Relaxed structures: Si

Films of Si with (111) faces were cut to different thicknesses. Hydrogen caps every broken bond. The in-plane lattice was held at the bulk's, and all atoms relaxed.

The (111) surface of Si (Fd-3m), 6.3 Å film, hydrogen-capped, relaxed in r2SCAN (VASP):
6
Lattice="3.8466 0 0 -1.9233 3.3312 0 0 0 19.8657" pbc="T T F"
H 0 2.221 6.505
Si 0 2.221 7.998
Si 0 0 8.758
Si 0 0 11.108
Si 1.923 1.11 11.867
H 1.923 1.11 13.36

The (111) surface of Si (Fd-3m), 9.4 Å film, hydrogen-capped, relaxed in r2SCAN (VASP):
8
Lattice="3.8466 0 0 -1.9233 3.3312 0 0 0 23.0062" pbc="T T F"
H 0 2.221 6.505
Si 0 2.221 7.999
Si 0 0 8.758
Si 0 0 11.11
Si 1.923 1.11 11.896
Si 1.923 1.11 14.248
Si 0 2.221 15.007
H 0 2.221 16.501

The (111) surface of Si (Fd-3m), 12.6 Å film, hydrogen-capped, relaxed in r2SCAN (VASP):
10
Lattice="3.8466 0 0 -1.9233 3.3312 0 0 0 26.1468" pbc="T T F"
H 0 2.221 6.507
Si 0 2.221 8
Si 0 0 8.759
Si 0 0 11.111
Si 1.923 1.11 11.897
Si 1.923 1.11 14.25
Si 0 2.221 15.036
Si 0 2.221 17.388
Si 0 0 18.147
H 0 0 19.64

The (111) surface of Si (Fd-3m), 15.7 Å film, hydrogen-capped, relaxed in r2SCAN (VASP):
12
Lattice="3.8466 0 0 -1.9233 3.3312 0 0 0 29.2873" pbc="T T F"
H 0 2.221 6.506
Si 0 2.221 8
Si 0 0 8.759
Si 0 0 11.111
Si 1.923 1.11 11.897
Si 1.923 1.11 14.251
Si 0 2.221 15.036
Si 0 2.221 17.391
Si 0 0 18.176
Si 0 0 20.529
Si 1.923 1.11 21.288
H 1.923 1.11 22.781
